Relaxed structures: TiCoNiCu

In TiCoNiCu, one Cu atom in 8 was replaced by Fe, Zn or Au. All runs used one cell of 32 atoms, in which the atoms and the lattice relaxed.

TiCoNiCu (Pmmm), relaxed in vdW-DF3-opt2 (Quantum ESPRESSO):
{"group": "Pmmm", "cell": {"a": 3.35, "b": 3.628, "c": 3.808}, "sites": [["Co", "1f", 0.5, 0.5, 0], ["Cu", "1g", 0, 0.5, 0.5], ["Ni", "1d", 0.5, 0, 0.5], ["Ti", "1a", 0, 0, 0]]}

Fe substituting for Cu in TiCoNiCu (Pmmm), 1 in 8, spin-polarized, relaxed in r2SCAN (our DFT code):
{"group": "Fmmm", "cell": {"a": 7.581, "b": 13.504, "c": 14.512}, "sites": [["Co", "16k", 0.25, 0.125, 0.25], ["Co", "16o", 0.2496, 0.1254, 0.5], ["Cu", "4b", 0, 0, 0.5], ["Cu", "8c", 0, 0.25, 0.25], ["Cu", "8h", 0, 0.25, 0], ["Cu", "8i", 0, 0, 0.2506], ["Fe", "4a", 0, 0, 0], ["Ni", "16m", 0, 0.1251, 0.3747], ["Ni", "16m", 0, 0.1256, 0.1261], ["Ti", "16j", 0.25, 0.25, 0.1256], ["Ti", "16n", 0.247, 0, 0.1239]]}

Fe substituting for Cu in TiCoNiCu (Pmmm), 1 in 8, spin-polarized, relaxed in PBEsol (our DFT code):
{"group": "Fmmm", "cell": {"a": 7.517, "b": 13.53, "c": 14.372}, "sites": [["Co", "16k", 0.25, 0.1251, 0.25], ["Co", "16o", 0.2496, 0.1252, 0], ["Cu", "4b", 0, 0, 0.5], ["Cu", "8c", 0, 0.25, 0.25], ["Cu", "8h", 0, 0.2495, 0.5], ["Cu", "8i", 0, 0, 0.251], ["Fe", "4a", 0, 0, 0], ["Ni", "16m", 0, 0.125, 0.375], ["Ni", "16m", 0, 0.1258, 0.1256], ["Ti", "16j", 0.25, 0.25, 0.1253], ["Ti", "16n", 0.2447, 0, 0.1229]]}

Zn substituting for Cu in TiCoNiCu (Pmmm), 1 in 8, relaxed in r2SCAN (our DFT code):
{"group": "Fmmm", "cell": {"a": 7.681, "b": 13.252, "c": 14.64}, "sites": [["Co", "16k", 0.25, 0.1257, 0.25], ["Co", "16o", 0.2483, 0.1243, 0], ["Cu", "4a", 0, 0, 0], ["Cu", "8c", 0, 0.25, 0.25], ["Cu", "8h", 0, 0.2494, 0.5], ["Cu", "8i", 0, 0, 0.2505], ["Ni", "16m", 0, 0.1244, 0.3743], ["Ni", "16m", 0, 0.1255, 0.1253], ["Ti", "16j", 0.25, 0.25, 0.1245], ["Ti", "16n", 0.246, 0, 0.1271], ["Zn", "4b", 0, 0, 0.5]]}

Zn substituting for Cu in TiCoNiCu (Pmmm), 1 in 8, relaxed in PBEsol (our DFT code):
{"group": "Fmmm", "cell": {"a": 7.635, "b": 13.255, "c": 14.545}, "sites": [["Co", "16k", 0.25, 0.1256, 0.25], ["Co", "16o", 0.2482, 0.1244, 0], ["Cu", "4a", 0, 0, 0], ["Cu", "8c", 0, 0.25, 0.25], ["Cu", "8h", 0, 0.2494, 0.5], ["Cu", "8i", 0, 0, 0.2505], ["Ni", "16m", 0, 0.1244, 0.3743], ["Ni", "16m", 0, 0.1255, 0.1253], ["Ti", "16j", 0.25, 0.25, 0.1245], ["Ti", "16n", 0.246, 0, 0.127], ["Zn", "4b", 0, 0, 0.5]]}

Au substituting for Cu in TiCoNiCu (Pmmm), 1 in 8, relaxed in r2SCAN (our DFT code):
{"group": "Fmmm", "cell": {"a": 7.659, "b": 13.465, "c": 14.606}, "sites": [["Au", "4b", 0, 0, 0.5], ["Co", "16k", 0.25, 0.1251, 0.25], ["Co", "16o", 0.2453, 0.1281, 0], ["Cu", "4a", 0, 0, 0], ["Cu", "8c", 0, 0.25, 0.25], ["Cu", "8h", 0, 0.2492, 0.5], ["Cu", "8i", 0, 0, 0.2505], ["Ni", "16m", 0, 0.1256, 0.1251], ["Ni", "16m", 0, 0.128, 0.372], ["Ti", "16j", 0.25, 0.25, 0.1248], ["Ti", "16n", 0.2453, 0, 0.1273]]}

Au substituting for Cu in TiCoNiCu (Pmmm), 1 in 8, relaxed in PBEsol (our DFT code):
{"group": "Fmmm", "cell": {"a": 7.615, "b": 13.448, "c": 14.525}, "sites": [["Au", "4a", 0, 0, 0], ["Co", "16k", 0.25, 0.1251, 0.25], ["Co", "16o", 0.2453, 0.1279, 0.5], ["Cu", "4b", 0, 0, 0.5], ["Cu", "8c", 0, 0.25, 0.25], ["Cu", "8h", 0, 0.2491, 0], ["Cu", "8i", 0, 0, 0.2496], ["Ni", "16m", 0, 0.1256, 0.375], ["Ni", "16m", 0, 0.1279, 0.128], ["Ti", "16j", 0.25, 0.25, 0.1248], ["Ti", "16n", 0.2454, 0, 0.3727]]}

Au substituting for Cu in TiCoNiCu (Pmmm), 1 in 8, relaxed in vdW-DF3-opt2 (Quantum ESPRESSO):
{"group": "Fmmm", "cell": {"a": 7.649, "b": 13.501, "c": 14.586}, "sites": [["Au", "4b", 0, 0, 0.5], ["Co", "16k", 0.25, 0.1251, 0.25], ["Co", "16o", 0.245, 0.128, 0], ["Cu", "4a", 0, 0, 0], ["Cu", "8c", 0, 0.25, 0.25], ["Cu", "8h", 0, 0.249, 0.5], ["Cu", "8i", 0, 0, 0.2505], ["Ni", "16m", 0, 0.1256, 0.125], ["Ni", "16m", 0, 0.128, 0.3718], ["Ti", "16j", 0.25, 0.25, 0.1248], ["Ti", "16n", 0.2453, 0, 0.1274]]}

Au substituting for Cu in TiCoNiCu (Pmmm), 1 in 8, relaxed in HSE06 (our DFT code):
{"group": "Fmmm", "cell": {"a": 7.704, "b": 13.29, "c": 14.669}, "sites": [["Au", "4b", 0, 0, 0.5], ["Co", "16k", 0.25, 0.1249, 0.25], ["Co", "16o", 0.2463, 0.1285, 0], ["Cu", "4a", 0, 0, 0], ["Cu", "8c", 0, 0.25, 0.25], ["Cu", "8h", 0, 0.2496, 0.5], ["Cu", "8i", 0, 0, 0.2504], ["Ni", "16m", 0, 0.1255, 0.1251], ["Ni", "16m", 0, 0.1283, 0.3723], ["Ti", "16j", 0.25, 0.25, 0.1247], ["Ti", "16n", 0.2461, 0, 0.1273]]}
